Relaxed structures: YSc4InN6

In YSc4InN6, every In atom was replaced by Al or Ga. Each began in the structure of YSc4InN6, and the atoms and the lattice relaxed within its symmetry.

YSc4InN6 (P3m1), relaxed in HSE06 (our DFT code):
{"group": "P3m1", "cell": {"a": 3.249, "c": 15.787}, "sites": [["In", "1c", "2/3", "1/3", 0.8394], ["N", "1a", 0, 0, 0.2489], ["N", "1a", 0, 0, 0.7547], ["N", "1b", "1/3", "2/3", 0.4116], ["N", "1b", "1/3", "2/3", 0.9262], ["N", "1c", "2/3", "1/3", 0.0862], ["N", "1c", "2/3", "1/3", 0.5744], ["Sc", "1a", 0, 0, 0.004], ["Sc", "1a", 0, 0, 0.4923], ["Sc", "1b", "1/3", "2/3", 0.167], ["Sc", "1c", "2/3", "1/3", 0.3297], ["Y", "1b", "1/3", "2/3", 0.6656]]}

YSc4InN6 (P3m1), relaxed in PBEsol (our DFT code):
{"group": "P3m1", "cell": {"a": 3.239, "c": 15.71}, "sites": [["In", "1c", "2/3", "1/3", 0.8395], ["N", "1a", 0, 0, 0.2491], ["N", "1a", 0, 0, 0.7542], ["N", "1b", "1/3", "2/3", 0.4114], ["N", "1b", "1/3", "2/3", 0.9273], ["N", "1c", "2/3", "1/3", 0.0867], ["N", "1c", "2/3", "1/3", 0.5739], ["Sc", "1a", 0, 0, 0.0044], ["Sc", "1a", 0, 0, 0.4917], ["Sc", "1b", "1/3", "2/3", 0.1671], ["Sc", "1c", "2/3", "1/3", 0.3295], ["Y", "1b", "1/3", "2/3", 0.6651]]}

YSc4InN6 (P3m1), relaxed in TPSSh (VASP):
{"group": "P3m1", "cell": {"a": 3.26, "c": 15.835}, "sites": [["In", "1c", "2/3", "1/3", 0.8393], ["N", "1a", 0, 0, 0.249], ["N", "1a", 0, 0, 0.7542], ["N", "1b", "1/3", "2/3", 0.4116], ["N", "1b", "1/3", "2/3", 0.9265], ["N", "1c", "2/3", "1/3", 0.0863], ["N", "1c", "2/3", "1/3", 0.5744], ["Sc", "1a", 0, 0, 0.0041], ["Sc", "1a", 0, 0, 0.4923], ["Sc", "1b", "1/3", "2/3", 0.1671], ["Sc", "1c", "2/3", "1/3", 0.3297], ["Y", "1b", "1/3", "2/3", 0.6654]]}

YSc4AlN6 (P3m1), relaxed in HSE06 (our DFT code):
{"group": "P3m1", "cell": {"a": 3.179, "c": 15.503}, "sites": [["Al", "1c", "2/3", "1/3", 0.84], ["N", "1a", 0, 0, 0.2464], ["N", "1a", 0, 0, 0.7685], ["N", "1b", "1/3", "2/3", 0.4135], ["N", "1b", "1/3", "2/3", 0.9127], ["N", "1c", "2/3", "1/3", 0.0793], ["N", "1c", "2/3", "1/3", 0.5805], ["Sc", "1a", 0, 0, 0.4967], ["Sc", "1a", 0, 0, 0.9953], ["Sc", "1b", "1/3", "2/3", 0.1626], ["Sc", "1c", "2/3", "1/3", 0.3297], ["Y", "1b", "1/3", "2/3", 0.6748]]}

YSc4AlN6 (P3m1), relaxed in PBEsol (our DFT code):
{"group": "P3m1", "cell": {"a": 3.168, "c": 15.438}, "sites": [["Al", "1c", "2/3", "1/3", 0.8402], ["N", "1a", 0, 0, 0.2464], ["N", "1a", 0, 0, 0.7687], ["N", "1b", "1/3", "2/3", 0.4132], ["N", "1b", "1/3", "2/3", 0.9132], ["N", "1c", "2/3", "1/3", 0.0796], ["N", "1c", "2/3", "1/3", 0.58], ["Sc", "1a", 0, 0, 0.4962], ["Sc", "1a", 0, 0, 0.9957], ["Sc", "1b", "1/3", "2/3", 0.1628], ["Sc", "1c", "2/3", "1/3", 0.3295], ["Y", "1b", "1/3", "2/3", 0.6744]]}

YSc4AlN6 (P3m1), relaxed in r2SCAN (our DFT code):
{"group": "P3m1", "cell": {"a": 3.186, "c": 15.545}, "sites": [["Al", "1c", "2/3", "1/3", 0.8402], ["N", "1a", 0, 0, 0.2464], ["N", "1a", 0, 0, 0.7689], ["N", "1b", "1/3", "2/3", 0.4134], ["N", "1b", "1/3", "2/3", 0.9127], ["N", "1c", "2/3", "1/3", 0.0794], ["N", "1c", "2/3", "1/3", 0.5803], ["Sc", "1a", 0, 0, 0.4964], ["Sc", "1a", 0, 0, 0.9955], ["Sc", "1b", "1/3", "2/3", 0.1626], ["Sc", "1c", "2/3", "1/3", 0.3296], ["Y", "1b", "1/3", "2/3", 0.6747]]}

YSc4AlN6 (P3m1), relaxed in TPSSh (VASP):
{"group": "P3m1", "cell": {"a": 3.19, "c": 15.55}, "sites": [["Al", "1c", "2/3", "1/3", 0.8399], ["N", "1a", 0, 0, 0.2464], ["N", "1a", 0, 0, 0.7687], ["N", "1b", "1/3", "2/3", 0.4136], ["N", "1b", "1/3", "2/3", 0.9123], ["N", "1c", "2/3", "1/3", 0.0792], ["N", "1c", "2/3", "1/3", 0.5807], ["Sc", "1a", 0, 0, 0.4969], ["Sc", "1a", 0, 0, 0.9952], ["Sc", "1b", "1/3", "2/3", 0.1626], ["Sc", "1c", "2/3", "1/3", 0.3297], ["Y", "1b", "1/3", "2/3", 0.6749]]}

YSc4GaN6 (P3m1), relaxed in PBEsol (our DFT code):
{"group": "P3m1", "cell": {"a": 3.193, "c": 15.434}, "sites": [["Ga", "1c", "2/3", "1/3", 0.8398], ["N", "1a", 0, 0, 0.247], ["N", "1a", 0, 0, 0.7655], ["N", "1b", "1/3", "2/3", 0.4133], ["N", "1b", "1/3", "2/3", 0.9166], ["N", "1c", "2/3", "1/3", 0.0807], ["N", "1c", "2/3", "1/3", 0.5795], ["Sc", "1a", 0, 0, 0.4956], ["Sc", "1a", 0, 0, 0.9965], ["Sc", "1b", "1/3", "2/3", 0.1631], ["Sc", "1c", "2/3", "1/3", 0.3294], ["Y", "1b", "1/3", "2/3", 0.6732]]}

YSc4GaN6 (P3m1), relaxed in r2SCAN (our DFT code):
{"group": "P3m1", "cell": {"a": 3.211, "c": 15.543}, "sites": [["Ga", "1c", "2/3", "1/3", 0.8398], ["N", "1a", 0, 0, 0.2469], ["N", "1a", 0, 0, 0.7658], ["N", "1b", "1/3", "2/3", 0.4133], ["N", "1b", "1/3", "2/3", 0.916], ["N", "1c", "2/3", "1/3", 0.0804], ["N", "1c", "2/3", "1/3", 0.5798], ["Sc", "1a", 0, 0, 0.4958], ["Sc", "1a", 0, 0, 0.9963], ["Sc", "1b", "1/3", "2/3", 0.163], ["Sc", "1c", "2/3", "1/3", 0.3295], ["Y", "1b", "1/3", "2/3", 0.6735]]}

YSc4GaN6 (P3m1), relaxed in TPSSh (VASP):
{"group": "P3m1", "cell": {"a": 3.216, "c": 15.555}, "sites": [["Ga", "1c", "2/3", "1/3", 0.8395], ["N", "1a", 0, 0, 0.2469], ["N", "1a", 0, 0, 0.7653], ["N", "1b", "1/3", "2/3", 0.4135], ["N", "1b", "1/3", "2/3", 0.9158], ["N", "1c", "2/3", "1/3", 0.0803], ["N", "1c", "2/3", "1/3", 0.5801], ["Sc", "1a", 0, 0, 0.4962], ["Sc", "1a", 0, 0, 0.9962], ["Sc", "1b", "1/3", "2/3", 0.163], ["Sc", "1c", "2/3", "1/3", 0.3296], ["Y", "1b", "1/3", "2/3", 0.6736]]}

YSc4GaN6 (P3m1), held on the lattice of YSc4InN6, relaxed in HSE06 (our DFT code):
{"group": "P3m1", "cell": {"a": 3.249, "c": 15.787}, "sites": [["Ga", "1c", "2/3", "1/3", 0.8393], ["N", "1a", 0, 0, 0.2471], ["N", "1a", 0, 0, 0.7647], ["N", "1b", "1/3", "2/3", 0.4136], ["N", "1b", "1/3", "2/3", 0.9161], ["N", "1c", "2/3", "1/3", 0.0806], ["N", "1c", "2/3", "1/3", 0.5801], ["Sc", "1a", 0, 0, 0.4961], ["Sc", "1a", 0, 0, 0.9964], ["Sc", "1b", "1/3", "2/3", 0.1632], ["Sc", "1c", "2/3", "1/3", 0.3297], ["Y", "1b", "1/3", "2/3", 0.6731]]}

YSc4GaN6 (P3m1), held on the lattice of YSc4InN6, relaxed in PBEsol (our DFT code):
{"group": "P3m1", "cell": {"a": 3.239, "c": 15.71}, "sites": [["Ga", "1c", "2/3", "1/3", 0.8393], ["N", "1a", 0, 0, 0.2472], ["N", "1a", 0, 0, 0.7648], ["N", "1b", "1/3", "2/3", 0.4135], ["N", "1b", "1/3", "2/3", 0.9168], ["N", "1c", "2/3", "1/3", 0.0809], ["N", "1c", "2/3", "1/3", 0.5798], ["Sc", "1a", 0, 0, 0.4956], ["Sc", "1a", 0, 0, 0.9965], ["Sc", "1b", "1/3", "2/3", 0.1632], ["Sc", "1c", "2/3", "1/3", 0.3294], ["Y", "1b", "1/3", "2/3", 0.6728]]}

YSc4GaN6 (P3m1), held on the lattice of YSc4InN6, relaxed in r2SCAN (our DFT code):
{"group": "P3m1", "cell": {"a": 3.258, "c": 15.824}, "sites": [["Ga", "1c", "2/3", "1/3", 0.8394], ["N", "1a", 0, 0, 0.2471], ["N", "1a", 0, 0, 0.765], ["N", "1b", "1/3", "2/3", 0.4136], ["N", "1b", "1/3", "2/3", 0.9163], ["N", "1c", "2/3", "1/3", 0.0806], ["N", "1c", "2/3", "1/3", 0.5801], ["Sc", "1a", 0, 0, 0.4959], ["Sc", "1a", 0, 0, 0.9963], ["Sc", "1b", "1/3", "2/3", 0.1631], ["Sc", "1c", "2/3", "1/3", 0.3295], ["Y", "1b", "1/3", "2/3", 0.6731]]}

YSc4GaN6 (P3m1), held on the lattice of YSc4InN6, relaxed in TPSSh (VASP):
{"group": "P3m1", "cell": {"a": 3.26, "c": 15.835}, "sites": [["Ga", "1c", "2/3", "1/3", 0.8392], ["N", "1a", 0, 0, 0.2471], ["N", "1a", 0, 0, 0.7646], ["N", "1b", "1/3", "2/3", 0.4137], ["N", "1b", "1/3", "2/3", 0.916], ["N", "1c", "2/3", "1/3", 0.0805], ["N", "1c", "2/3", "1/3", 0.5803], ["Sc", "1a", 0, 0, 0.4962], ["Sc", "1a", 0, 0, 0.9963], ["Sc", "1b", "1/3", "2/3", 0.1631], ["Sc", "1c", "2/3", "1/3", 0.3297], ["Y", "1b", "1/3", "2/3", 0.6732]]}
